MgCdZnO3 (P2/m)

The starting structure is that of Mg2ZnO3 (P-3m1), with 1/2 of the Mg replaced by Cd in one ordered arrangement.

The geometry is from r2SCAN (our DFT code, 500 eV cutoff) under symmetry constraints. Values from PBEsol (our DFT code) and the machine-learned potential SevenNet-0 follow a separate relaxation.

Computing times, on virtual CPUs of a shared AMD EPYC server
Method | k-points | One run
r2SCAN (our DFT code) | 5×8×4 | 59 s on 1 CPU
r2SCAN (VASP) | 5×8×4 | not given
PBEsol (our DFT code) | 5×8×4 | 36 s on 1 CPU
LAK (VASP) | 5×8×4 | not given
mTASK (VASP) | 5×8×4 | not given
HSE06 (VASP) | 3×4×2 | not given
SevenNet-0 | n/a | under 1 s on 1 CPU
One run is the wall time to compute the 12-atom cell from scratch, at fixed geometry with those k-points, plus any analysis of its bands, orbitals and charges, which differs between methods. Semilocal runs correct the energies, forces and stresses of HSE06 (VASP) for a coarse k-mesh, and a single run's time leaves them out.

data_MgCdZnO3
_symmetry_space_group_name_H-M 'P2/m'
_symmetry_Int_Tables_number 10
_cell_length_a 5.44
_cell_length_b 3.128
_cell_length_c 7.653
_cell_angle_alpha 90
_cell_angle_beta 90.22
_cell_angle_gamma 90
loop_
_atom_site_label
_atom_site_fract_x
_atom_site_fract_y
_atom_site_fract_z
O1 0.8163 0.5 0.1629
O2 0.3467 0 0.1507
O3 0 0 0.5
O4 0.5 0.5 0.5
Mg1 0.6647 0 0.329
Zn1 0 0 0
Zn2 0.5 0.5 0
Cd1 0.1671 0.5 0.3251

Mg has 6 O at 2.18 to 2.24 Å; Zn has 6 O at 2.12 to 2.24 Å; Cd has 6 O at 2.25 to 2.28 Å.

Property | Method and value
Formation energy (eV/atom) | r2SCAN gives −1.823, PBEsol gives −1.651, SevenNet-0 gives −1.626
Bulk modulus (GPa) | PBEsol gives 160
Shear modulus (GPa) | PBEsol gives 59

At 0 K, PBEsol finds no imaginary vibration at the zone centre, though SevenNet-0 finds it unstable against strain.